Relaxed structures: NbWS3Te

One point defect at a time was put into strained NbWS3Te: W-on-Nb antisite; Te vacancy; W vacancy. The perfect cell has 24 atoms. Its lattice was held, and the atoms relaxed.

A neutral W-on-Nb antisite in NbWS3Te (P3m1), under +0.8% of biaxial strain in the (0001) plane (on the ordered crystal's own axes), 24-atom cell, relaxed in rev-vdW-DF2 (VASP):
{"group": "P3m1", "cell": {"a": 6.676, "c": 12.536}, "sites": [["Nb", "3d", 0.0073, 0.5036, 0.7557], ["S", "1a", 0, 0, 0.1147], ["S", "1b", "1/3", "2/3", 0.6292], ["S", "1b", "1/3", "2/3", 0.8819], ["S", "3d", 0.3282, 0.1641, 0.8778], ["S", "3d", 0.3289, 0.1644, 0.6335], ["S", "3d", 0.5001, 0.0002, 0.1149], ["Te", "1a", 0, 0, 0.3867], ["Te", "3d", 0, 0.5, 0.3864], ["W", "1a", 0, 0, 0.7555], ["W", "1b", "1/3", "2/3", 0.2317], ["W", "3d", 0.3331, 0.1666, 0.2318]]}
